Relaxed structures: LaScIn

Films of LaScIn were cut with (001) or (100) faces. Each has the bulk's composition, and bare surfaces. Indices refer to the conventional cell of the ordered crystal (P4/nmm). The in-plane lattice was held at the bulk's, and all atoms relaxed.

LaScIn (P4/nmm), relaxed in PBEsol+SOC (our DFT code):
{"group": "P4/nmm", "origin": 2, "cell": {"a": 4.683, "c": 7.838}, "sites": [["In", "2c", 0.25, 0.25, 0.2347], ["La", "2c", 0.25, 0.25, 0.653], ["Sc", "2a", 0.25, 0.75, 0]]}

LaScIn (P4/nmm), relaxed in r2SCAN+SOC (our DFT code):
{"group": "P4/nmm", "origin": 2, "cell": {"a": 4.823, "c": 7.769}, "sites": [["In", "2c", 0.25, 0.25, 0.2279], ["La", "2c", 0.25, 0.25, 0.6557], ["Sc", "2a", 0.25, 0.75, 0]]}

The (001) surface of LaScIn (P4/nmm), 7.8 Å film, relaxed in r2SCAN (our DFT code):
6
Lattice="4.8358 0 0 0 4.8358 0 0 0 18.4233" pbc="T T F"
La 0 2.418 6.627
In 2.418 0 7.373
Sc 0 0 9.212
Sc 2.418 2.418 9.212
In 0 2.418 11.05
La 2.418 0 11.796

The (001) surface of LaScIn (P4/nmm), 7.8 Å film, relaxed in PBEsol (VASP):
6
Lattice="4.6822 0 0 0 4.6822 0 0 0 18.4233" pbc="T T F"
La 0 2.341 6.584
In 2.341 0 7.301
Sc 0 0 9.212
Sc 2.341 2.341 9.212
In 0 2.341 11.122
La 2.341 0 11.839

The (001) surface of LaScIn (P4/nmm), 7.8 Å film, relaxed in PBEsol+SOC (our DFT code):
6
Lattice="4.6836 0 0 0 4.6836 0 0 0 18.4233" pbc="T T F"
La 0 2.342 6.588
In 2.342 0 7.309
Sc 0 0 9.212
Sc 2.342 2.342 9.212
In 0 2.342 11.114
La 2.342 0 11.835

The (001) surface of LaScIn (P4/nmm), 7.8 Å film, relaxed in r2SCAN+SOC (our DFT code):
6
Lattice="4.8224 0 0 0 4.8224 0 0 0 18.4233" pbc="T T F"
La 0 2.411 6.615
In 2.411 0 7.363
Sc 0 0 9.212
Sc 2.411 2.411 9.212
In 0 2.411 11.06
La 2.411 0 11.808

The (100) surface of LaScIn (P4/nmm), 9.4 Å film, relaxed in r2SCAN (our DFT code):
12
Lattice="4.8358 0 0 0 7.7347 0 0 0 20.0355" pbc="T T F"
La 2.418 2.35 6.459
Sc 0 7.178 6.564
In 2.418 5.524 6.742
In 0 1.609 8.566
Sc 2.418 7.502 8.826
La 0 4.9 9.126
La 2.418 2.834 10.91
Sc 0 0.233 11.21
In 2.418 6.126 11.47
In 0 2.211 13.294
Sc 2.418 0.557 13.471
La 0 5.385 13.576

The (100) surface of LaScIn (P4/nmm), 9.4 Å film, relaxed in PBEsol (VASP):
12
Lattice="4.6822 0 0 0 7.8486 0 0 0 20.0355" pbc="T T F"
La 2.341 2.386 6.512
Sc 0 7.338 6.671
In 2.341 5.546 6.848
In 0 1.693 8.606
Sc 2.341 7.621 8.849
La 0 4.963 9.178
La 2.341 2.885 10.857
Sc 0 0.227 11.187
In 2.341 6.156 11.43
In 0 2.302 13.187
Sc 2.341 0.51 13.364
La 0 5.462 13.524

The (100) surface of LaScIn (P4/nmm), 9.4 Å film, relaxed in PBEsol+SOC (our DFT code):
12
Lattice="4.6836 0 0 0 7.8379 0 0 0 20.0355" pbc="T T F"
La 2.342 2.382 6.512
Sc 0 7.326 6.672
In 2.342 5.542 6.849
In 0 1.687 8.607
Sc 2.342 7.612 8.85
La 0 4.957 9.178
La 2.342 2.881 10.858
Sc 0 0.226 11.186
In 2.342 6.15 11.429
In 0 2.296 13.186
Sc 2.342 0.512 13.364
La 0 5.456 13.524

The (100) surface of LaScIn (P4/nmm), 9.4 Å film, relaxed in r2SCAN+SOC (our DFT code):
12
Lattice="4.8224 0 0 0 7.7687 0 0 0 20.0355" pbc="T T F"
La 2.411 2.368 6.462
Sc 0 7.219 6.575
In 2.411 5.548 6.753
In 0 1.625 8.569
Sc 2.411 7.539 8.829
La 0 4.922 9.128
La 2.411 2.847 10.908
Sc 0 0.23 11.207
In 2.411 6.144 11.466
In 0 2.221 13.282
Sc 2.411 0.55 13.46
La 0 5.401 13.574
